Relaxed structures: Be4CuCd

One point defect at a time was put into Be4CuCd: Be vacancy; Cu-on-Be antisite; Cu vacancy. The perfect cell has 24 atoms. Its lattice was held, and the atoms relaxed.

A neutral Be vacancy in Be4CuCd (F-43m), 24-atom cell, relaxed in PBE:
{"group": "R3m", "cell": {"a": 8.94, "c": 10.949}, "sites": [["Be", "9b", 0.0003, 0.5002, 0.3757], ["Be", "9b", 0.0817, 0.1634, 0.5429], ["Be", "9b", 0.1666, 0.0833, 0.2053], ["Be", "18c", 0.0017, 0.2542, 0.8737], ["Cd", "3a", 0, 0, 0.9953], ["Cd", "9b", 0.0128, 0.5064, 0.0027], ["Cu", "3a", 0, 0, 0.7429], ["Cu", "9b", 0.0076, 0.5038, 0.7544]]}

A neutral Cu-on-Be antisite in Be4CuCd (F-43m), 24-atom cell, relaxed in PBE:
{"group": "R3m", "cell": {"a": 8.94, "c": 10.949}, "sites": [["Be", "9b", 0.0835, 0.167, 0.544], ["Be", "9b", 0.167, 0.3341, 0.7096], ["Be", "9b", 0.1697, 0.0849, 0.2052], ["Be", "18c", 0.0019, 0.2509, 0.8745], ["Cd", "3a", 0, 0, 0.9981], ["Cd", "9b", 0.1682, 0.3364, 0.3334], ["Cu", "3a", 0, 0, 0.3761], ["Cu", "3a", 0, 0, 0.7504], ["Cu", "9b", 0.0071, 0.5035, 0.7506]]}

A neutral Cu vacancy in Be4CuCd (F-43m), 24-atom cell, relaxed in PBE:
{"group": "P-43m", "cell": {"a": 6.322}, "sites": [["Be", "4e", 0.3759, 0.3759, 0.3759], ["Be", "12i", 0.1291, 0.1291, 0.3787], ["Cd", "4e", 0.2388, 0.2388, 0.7612], ["Cu", "3c", 0, 0.5, 0.5]]}
